Crystal record: K2Co3ZrF12 (R-3m)

The starting structure is that of Cs2Cu3ZrF12 (R-3m), with Cu replaced by Co, and Cs replaced by K.

VASP relaxed the atoms and the lattice in PBE+U, with PBE PAW potentials (F, K_sv, Co, Zr_sv), a 520 eV cutoff, Gaussian smearing of 0.05 eV, U = 3.32 eV on Co d and 4×4×4 k-points along the computed cell's own vectors. r2SCAN was run once at that geometry, with no U, from the same starting spins. The spins are collinear and spin–orbit coupling is left out, so no moment has an orbital part. An atom's moment is the part within a sphere round it, so the atoms' moments needn't add up to the cell's. In a test, such moments on V to Ni lay typically 0.2 to 0.4 μB from measured ordered moments. In a test, a search of spin orders like the one below ended with antiparallel spins for three in four known antiferromagnets, and with parallel ones for seven in eight ferromagnets.

Computing times, on virtual CPUs of a shared server
Method | k-points | Work | Runs | Total CPU time
PBE+U (VASP) | 4×4×4 | 1 cell of 18 atoms, relaxed | 5 | 6.5 h
r2SCAN (VASP) | 4×4×4 | 1 cell of 18 atoms, fixed geometry | 1 | 4.7 h
A total includes any relaxation, mostly from another method's geometry, and further runs for band edges, spin states, other properties or references, whose cells and meshes can differ.

The PBE+U formation energy is against the pure elements, each relaxed by the same method but with no U on Co. It includes the fitted corrections of Wang et al. (2021) that the Materials Project uses: −0.462 eV for each F and −1.638 eV for each Co. In a test on known compounds, such values lay typically 0.05 eV per atom from measured enthalpies, and over 0.18 in one case of ten. It doesn't show whether the crystal is stable against other compounds.

The crystal is trigonal (R-3m). Its 18-atom cell in JSON:
{"lattice_angstrom": [[3.7029, 2.1379, 6.5449], [-3.7029, 2.1379, 6.5449], [0.0, -4.2758, 6.5449]], "species": ["F", "F", "F", "F", "F", "F", "F", "F", "F", "F", "F", "F", "K", "K", "Co", "Co", "Co", "Zr"], "fractional": [[0.429, 0.429, 0.8182], [0.8182, 0.429, 0.429], [0.429, 0.8182, 0.429], [0.571, 0.1818, 0.571], [0.571, 0.571, 0.1818], [0.1818, 0.571, 0.571], [0.5847, 0.1784, 0.1784], [0.1784, 0.1784, 0.5847], [0.1784, 0.5847, 0.1784], [0.8216, 0.4153, 0.8216], [0.4153, 0.8216, 0.8216], [0.8216, 0.8216, 0.4153], [0.9137, 0.9137, 0.9137], [0.0863, 0.0863, 0.0863], [0.0, 0.5, 0.5], [0.5, 0.0, 0.5], [0.5, 0.5, 0.0], [0.5, 0.5, 0.5]]}

Spin moments in μB, in the same order of atoms:
PBE+U: −0.02 0.02 0.02 0.02 −0.02 0.02 0.00 0.06 0.00 0.00 0.00 0.06 0.00 0.00 2.79 2.79 −2.78 0.00
r2SCAN: −0.02 0.02 0.02 0.02 −0.02 0.02 0.00 0.07 0.00 0.00 0.00 0.07 0.00 0.00 2.76 2.76 −2.75 0.00

Property | Method and value
Net spin moment of the 18-atom cell | PBE+U gives 3.00 μB, r2SCAN gives 3.00 μB
Formation energy | PBE+U gives −2.990 eV/atom
Volume | PBE+U gives 17.27 Å³ per atom

In PBE+U the state given has antiparallel spins that don't cancel, and a gap at the computed k-points. Its spins started with sizes of 4 μB on Co. The crystal was first relaxed from a start with parallel spins, and one other pattern of signs was then tried at that geometry. That lay 6 meV per atom of Co below the first state, so it was relaxed in its turn and is the one given. The first had parallel spins, with a net moment of 9.00 μB for this cell. So small a difference leaves the true order open. The relaxation kept the symmetry of the atoms and their starting spins. Any distortions of under 0.02 Å were then averaged out.